Relaxed structures: GaAl3N4

One point defect at a time was put into GaAl3N4: Al vacancy (site 1 of 2); Al-on-Ga antisite; H interstitial. The perfect cell has 40 atoms. Its lattice was held, and the atoms relaxed.

GaAl3N4 (I-42m), relaxed in r2SCAN+D3(BJ)-ATM:
{"group": "I-42m", "cell": {"a": 4.392, "c": 8.78}, "sites": [["Al", "2a", 0, 0, 0], ["Al", "4d", 0, 0.5, 0.25], ["Ga", "2b", 0, 0, 0.5], ["N", "8i", 0.2436, 0.2436, 0.1278]]}

A neutral Al vacancy (site 1 of 2) in GaAl3N4 (I-42m), 40-atom cell, spin-polarized, relaxed in r2SCAN:
{"group": "I-4", "cell": {"a": 9.843, "c": 8.8}, "sites": [["Al", "2b", 0, 0, 0.5], ["Al", "2d", 0, 0.5, 0.75], ["Al", "8g", 0.0974, 0.2987, 0.9985], ["Al", "8g", 0.0994, 0.8016, 0.2473], ["Al", "8g", 0.1013, 0.8001, 0.7493], ["Ga", "2a", 0, 0, 0], ["Ga", "8g", 0.1026, 0.2999, 0.5014], ["N", "8g", 0.047, 0.6517, 0.8709], ["N", "8g", 0.0478, 0.1455, 0.629], ["N", "8g", 0.0516, 0.1536, 0.1269], ["N", "8g", 0.0583, 0.6658, 0.3869], ["N", "8g", 0.2456, 0.2504, 0.8724]]}

A neutral Al vacancy (site 1 of 2) in GaAl3N4 (I-42m), 40-atom cell, spin-polarized, relaxed in PBEsol:
{"group": "I-4", "cell": {"a": 9.855, "c": 8.812}, "sites": [["Al", "2b", 0, 0, 0.5], ["Al", "2d", 0, 0.5, 0.75], ["Al", "8g", 0.0975, 0.299, 0.9987], ["Al", "8g", 0.0992, 0.8011, 0.2474], ["Al", "8g", 0.1014, 0.8, 0.7495], ["Ga", "2a", 0, 0, 0], ["Ga", "8g", 0.1021, 0.2999, 0.5012], ["N", "8g", 0.0473, 0.6516, 0.871], ["N", "8g", 0.0478, 0.1456, 0.629], ["N", "8g", 0.0515, 0.1533, 0.1267], ["N", "8g", 0.058, 0.6656, 0.3869], ["N", "8g", 0.246, 0.2504, 0.8726]]}

A neutral Al vacancy (site 1 of 2) in GaAl3N4 (I-42m), 40-atom cell, spin-polarized, relaxed in r2SCAN+D3(BJ)-ATM:
{"group": "I-4", "cell": {"a": 9.821, "c": 8.78}, "sites": [["Al", "2b", 0, 0, 0.5], ["Al", "2d", 0, 0.5, 0.75], ["Al", "8g", 0.0973, 0.2988, 0.9987], ["Al", "8g", 0.0994, 0.8015, 0.2472], ["Al", "8g", 0.1012, 0.8001, 0.7493], ["Ga", "2a", 0, 0, 0], ["Ga", "8g", 0.1026, 0.3, 0.5013], ["N", "8g", 0.047, 0.6517, 0.8709], ["N", "8g", 0.0479, 0.1456, 0.6289], ["N", "8g", 0.0516, 0.1535, 0.127], ["N", "8g", 0.0581, 0.6651, 0.3863], ["N", "8g", 0.2455, 0.2505, 0.8725]]}

A neutral Al-on-Ga antisite in GaAl3N4 (I-42m), 40-atom cell, relaxed in r2SCAN:
{"group": "I-4", "cell": {"a": 9.843, "c": 8.8}, "sites": [["Al", "2a", 0, 0, 0], ["Al", "2b", 0, 0, 0.5], ["Al", "2c", 0, 0.5, 0.25], ["Al", "2d", 0, 0.5, 0.75], ["Al", "8g", 0.0997, 0.8005, 0.749], ["Al", "8g", 0.0998, 0.8006, 0.251], ["Al", "8g", 0.1001, 0.2992, 0.5001], ["Ga", "8g", 0.0995, 0.2999, 0.9999], ["N", "8g", 0.0461, 0.6512, 0.3725], ["N", "8g", 0.0486, 0.1461, 0.1279], ["N", "8g", 0.0499, 0.1499, 0.6242], ["N", "8g", 0.0545, 0.649, 0.8717], ["N", "8g", 0.2468, 0.2516, 0.3718]]}

A neutral Al-on-Ga antisite in GaAl3N4 (I-42m), 40-atom cell, relaxed in PBEsol:
{"group": "I-4", "cell": {"a": 9.855, "c": 8.812}, "sites": [["Al", "2a", 0, 0, 0], ["Al", "2b", 0, 0, 0.5], ["Al", "2c", 0, 0.5, 0.25], ["Al", "2d", 0, 0.5, 0.75], ["Al", "8g", 0.0997, 0.8005, 0.7491], ["Al", "8g", 0.0998, 0.8006, 0.251], ["Al", "8g", 0.1001, 0.2992, 0.5001], ["Ga", "8g", 0.0995, 0.2999, 0.9999], ["N", "8g", 0.0463, 0.6511, 0.3727], ["N", "8g", 0.0487, 0.1463, 0.1278], ["N", "8g", 0.0499, 0.1499, 0.6243], ["N", "8g", 0.0543, 0.649, 0.8718], ["N", "8g", 0.2469, 0.2515, 0.372]]}

A neutral Al-on-Ga antisite in GaAl3N4 (I-42m), 40-atom cell, relaxed in r2SCAN+D3(BJ)-ATM:
{"group": "I-4", "cell": {"a": 9.821, "c": 8.78}, "sites": [["Al", "2a", 0, 0, 0], ["Al", "2b", 0, 0, 0.5], ["Al", "2c", 0, 0.5, 0.25], ["Al", "2d", 0, 0.5, 0.75], ["Al", "8g", 0.0997, 0.8005, 0.749], ["Al", "8g", 0.0998, 0.8006, 0.251], ["Al", "8g", 0.1001, 0.2992, 0.5001], ["Ga", "8g", 0.0995, 0.2999, 0.9999], ["N", "8g", 0.0461, 0.6512, 0.3725], ["N", "8g", 0.0486, 0.1461, 0.1279], ["N", "8g", 0.0499, 0.1499, 0.6242], ["N", "8g", 0.0545, 0.649, 0.8717], ["N", "8g", 0.2468, 0.2516, 0.3718]]}

A neutral H interstitial in GaAl3N4 (I-42m), 40-atom cell, relaxed in r2SCAN:
41
Lattice="-6.6027 2.2009 4.3999 -2.2009 -6.6027 4.3999 6.6027 -2.2009 4.3999" pbc="T T T"
Al -0.016 -2.142 2.193
Al -2.21 0.039 2.194
N 1.109 -3.211 3.271
N -1.141 -1.079 3.265
Al -2.206 -6.559 4.39
Ga -0.004 -4.36 4.38
Al -2.207 -2.154 4.386
Al 2.188 -2.144 4.392
Ga -4.419 0.052 4.377
N -3.28 -5.482 5.519
N 1.108 -5.479 5.531
N -1.123 -3.223 5.505
N 3.256 -3.237 5.506
N -3.274 -1.067 5.503
N 1.12 -1.082 5.519
N -5.54 1.172 5.513
Al -2.109 -4.406 6.542
Al -4.455 -2.053 6.541
Al -0.01 -6.572 6.6
Al 2.19 -4.36 6.601
Al -0.001 -2.16 6.587
Al -2.21 0.039 6.6
H -4.031 -3.968 6.971
N -3.423 -3.372 7.573
N 1.068 -7.69 7.669
N -5.476 -5.418 7.666
N -1.07 -5.444 7.679
N 3.322 -5.428 7.668
N -7.742 -3.286 7.667
N 1.064 -3.285 7.664
N -1.091 -1.046 7.667
Ga -2.212 -6.566 8.795
Ga 2.193 -6.556 8.777
Al -0.003 -4.36 8.786
Al -4.453 -4.403 8.888
Ga -2.153 -2.101 8.856
N -3.329 -5.442 9.935
N 1.07 -5.423 9.923
N -1.088 -3.292 9.908
Al -0.022 -6.554 10.989
Al -2.211 -4.358 11.002

A neutral H interstitial in GaAl3N4 (I-42m), 40-atom cell, relaxed in r2SCAN+D3(BJ)-ATM:
41
Lattice="-6.588 2.196 4.3901 -2.196 -6.588 4.3901 6.588 -2.196 4.3901" pbc="T T T"
Al -0.017 -2.138 2.187
Al -2.205 0.039 2.189
N 1.106 -3.204 3.263
N -1.139 -1.077 3.258
Al -2.202 -6.545 4.379
Ga -0.004 -4.35 4.371
Al -2.202 -2.149 4.376
Al 2.183 -2.14 4.383
Ga -4.408 0.052 4.367
N -3.273 -5.47 5.506
N 1.106 -5.467 5.519
N -1.12 -3.215 5.493
N 3.248 -3.23 5.494
N -3.266 -1.064 5.49
N 1.118 -1.079 5.507
N -5.528 1.17 5.501
Al -2.105 -4.395 6.528
Al -4.443 -2.048 6.527
Al -0.01 -6.558 6.585
Al 2.185 -4.35 6.586
Al 0 -2.155 6.572
Al -2.205 0.04 6.585
H -4.024 -3.962 6.954
N -5.464 -5.406 7.648
N -3.417 -3.365 7.557
N 1.062 -3.277 7.648
N -1.088 -1.043 7.648
N 1.066 -7.673 7.652
N -1.067 -5.431 7.662
N 3.315 -5.415 7.651
N -7.725 -3.278 7.651
Ga -2.207 -6.551 8.775
Ga 2.188 -6.54 8.758
Al -0.003 -4.35 8.767
Ga -2.151 -2.099 8.832
Al -4.443 -4.394 8.868
N -3.321 -5.429 9.912
N 1.069 -5.41 9.901
N -1.087 -3.285 9.885
Al -0.021 -6.539 10.964
Al -2.206 -4.349 10.978
